Computed properties of Al2InGaSe2S2 (Cm)

This crystal was built from In3GaSe2S2 (Cm; itself made from InSe by substitution) by replacing 66.7% of the In by Al in an ordered pattern.

We optimised the atoms and lattice with plane-wave r2SCAN+D3(BJ) in VASP, keeping the symmetry. For comparison we relaxed it with the hybrid HSE06+D3 (VASP) and rev-vdW-DF2 (VASP).

Computing times, on virtual CPUs of a shared Intel Xeon server
Method | k-points | One run
r2SCAN+D3(BJ) (VASP) | 7×7×3 | not given
r2SCAN+D3(BJ) (GPAW) | 7×7×3 | 2 min on 8 CPUs
rev-vdW-DF2 (VASP) | 7×7×3 | not given
SCAN+rVV10 (VASP) | 7×7×3 | not given
HSE06+D3 (VASP) | 4×4×2 | not given
TPSSh (VASP) | 4×4×2 | not given
One run is the wall time to compute the 8-atom cell from scratch, at fixed geometry with those k-points, plus any analysis of its bands, orbitals and charges, which differs between methods. Semilocal runs correct the energies, forces and stresses of HSE06+D3 (VASP) and TPSSh (VASP) for a coarse k-mesh, and a single run's time leaves them out.

The formation energy's elemental references include the S8 molecule. HSE06+D3 (VASP): In tests on layered crystals, this functional mostly had a layer's own lattice within 1%, but put the layers 2 to 3% too far apart. The HSE06+D3 k-mesh is coarse, which can put its gap about 0.05 eV off.

Monoclinic, Cm (No. 8), with a = 10.410 Å, b = 3.754 Å, c = 10.477 Å, β = 107.7°
S 2a (0.6811, 0, 0.3496), 2a (0.6758, 0, 0.8594)
Ga 2a (0.1119, 0, 0.9699)
Se 2a (0.3456, 0, 0.1473), 2a (0.3402, 0, 0.6626)
In 2a (0.0926, 0, 0.4643)
Al 2a (0.8848, 0, 0.0172), 2a (0.8681, 0, 0.5296)

Method | Band gap (eV) | Formation energy (eV/atom) | Volume per atom (Å³) | Harmonic-mean hole mass (m_e)
r2SCAN+D3(BJ) | 1.90 | −0.781 | 24.38 | 0.42
HSE06+D3 | 2.28 | n/a | 25.63 | n/a
rev-vdW-DF2 | 1.63 | −0.694 | 23.88 | 0.36

In r2SCAN+D3(BJ) the gap is indirect; the valence edge is mainly S p and Se p. Local-orbital LDA in the program SIESTA has no result, as it relaxes the crystal to another structure.

At 0 K, the machine-learned potential PET-MAD-S 1.6+D3(BJ) finds no imaginary vibration in a supercell of 32 atoms.